Computed properties of CaCuPt4 (Cmmm)

CaCuPt4 was built from CaCu5 (P6/mmm) by replacing 80% of the Cu by Pt in an ordered pattern.

We optimised the atoms and lattice with plane-wave r2SCAN in VASP, keeping the symmetry. For comparison we relaxed it with PBEsol (VASP) and the machine-learned potential PET-OMAD-S.

Computing times, on virtual CPUs of a shared server
Method | k-points | One run
r2SCAN (VASP) | 9×9×9 | not given
r2SCAN (GPAW) | 9×9×9 | 4.3 min on 8 CPUs
PBEsol (VASP) | 9×9×9 | not given
PET-OMAD-S | n/a | under 1 s on 1 CPU
One run is the wall time to compute the 6-atom cell from scratch, at fixed geometry with those k-points, plus any analysis of its bands, orbitals and charges, which differs between methods.

The density of states is a broadened average over interpolated bands, and can be 20% or more from the value at the Fermi level itself.

Method | Formation energy (eV/atom) | Volume per atom (Å³) | Bulk modulus (GPa) | Density of states within 0.4 eV of E_F (states/eV per atom)
r2SCAN | −0.545 | 17.46 | n/a | 0.68
PBEsol | −0.453 | 17.10 | n/a | 0.74
PET-OMAD-S | −0.471 | 17.06 | 162 | n/a

It has no band gap in r2SCAN, and the states at the Fermi level are mainly Pt d.

At 0 K, PET-OMAD-S finds no imaginary vibration in a supercell of 48 atoms. Its r2SCAN energy of mixing from CaCu5 and CaPt5 in the P6/mmm structure is −51 meV/atom.

The crystal is orthorhombic (Cmmm). Its primitive cell in JSON:
{"lattice_angstrom": [[-2.6993, 4.4582, 0.0], [-2.6993, -4.4582, 0.0], [0.0, 0.0, 4.3521]], "species": ["Ca", "Pt", "Pt", "Pt", "Pt", "Cu"], "fractional": [[0.0, 0.0, 0.0], [0.3384, 0.6616, 0.0], [0.6616, 0.3384, 0.0], [0.5, 0.0, 0.5], [0.0, 0.5, 0.5], [0.5, 0.5, 0.5]]}